Monoclinic VMo2GeSi5 from first principles

The starting structure is that of MoSi2 (I4/mmm), with 1/6 of the Si replaced by Ge and 1/3 of the Mo replaced by V in one ordered arrangement.

How was it computed?
PBEsol: plane-wave DFT (GPAW), gave the structure
SevenNet-0: machine-learned potential, relaxed for itself

Computing times, on virtual CPUs of a shared Intel Xeon server
Method | k-points | One run
PBEsol (GPAW) | 7×7×7 | 3 min on 4 CPUs
r2SCAN (VASP) | 7×7×7 | not given
SevenNet-0 | n/a | under 1 s on 1 CPU
One run is the wall time to compute the 9-atom cell from scratch, at fixed geometry with those k-points, plus any analysis of its bands, orbitals and charges, which differs between methods.

The density of states is a broadened average over interpolated bands, and can be 20% or more from the value at the Fermi level itself.

Where are the atoms?
Monoclinic, Cm (No. 8), with a = 11.976 Å, b = 4.508 Å, c = 4.539 Å, β = 101.3°
Si 2a (0.2173, 0, 0.106), 2a (0.1094, 0, 0.548), 2a (0.4420, 0, 0.214), 2a (0.8917, 0, 0.448), 2a (0.7845, 0, 0.895)
V 2a (0.9995, 0, 0.004)
Ge 2a (0.5558, 0, 0.784)
Mo 2a (0.3313, 0, 0.665), 2a (0.6686, 0, 0.335)

What does the calculation predict?
Property | PBEsol | SevenNet-0
Formation energy (eV/atom) | −0.503 | −0.455
Volume per atom (Å³) | 13.35 | 13.70
Bulk modulus (GPa) | n/a | 188
Density of states at E_F (states/eV per atom) | 0.35 | n/a

It has no band gap in PBEsol, and the states at the Fermi level are mainly Mo d and V d.

What is known of its stability?
At 0 K, SevenNet-0 finds no imaginary vibration in a supercell of 72 atoms.